Relaxed structures: CdCl2

Biaxial strain was applied to CdCl2 in the (0001) plane. Positive strain is tensile. The atoms and the rest of the lattice relaxed, so that the only stress is the imposed one.

CdCl2 (R-3m), -1% biaxial strain in the (0001) plane, relaxed in PBE+D3(BJ) (VASP):
{"group": "R-3m", "cell": {"a": 3.819, "c": 17.632}, "sites": [["Cd", "3a", 0, 0, 0], ["Cl", "6c", 0, 0, 0.2502]]}

CdCl2 (R-3m), +1% biaxial strain in the (0001) plane, relaxed in PBE+D3(BJ) (VASP):
{"group": "R-3m", "cell": {"a": 3.896, "c": 17.287}, "sites": [["Cd", "3a", 0, 0, 0], ["Cl", "6c", 0, 0, 0.2509]]}

CdCl2 (R-3m), +2% biaxial strain in the (0001) plane, relaxed in PBE+D3(BJ) (VASP):
{"group": "R-3m", "cell": {"a": 3.935, "c": 17.107}, "sites": [["Cd", "3a", 0, 0, 0], ["Cl", "6c", 0, 0, 0.2513]]}

CdCl2 (R-3m), +2% biaxial strain in the (0001) plane, other dimensions held, relaxed in PBE+D3(BJ) (VASP):
{"group": "R-3m", "cell": {"a": 3.935, "c": 17.465}, "sites": [["Cd", "3a", 0, 0, 0], ["Cl", "6c", 0, 0, 0.2526]]}
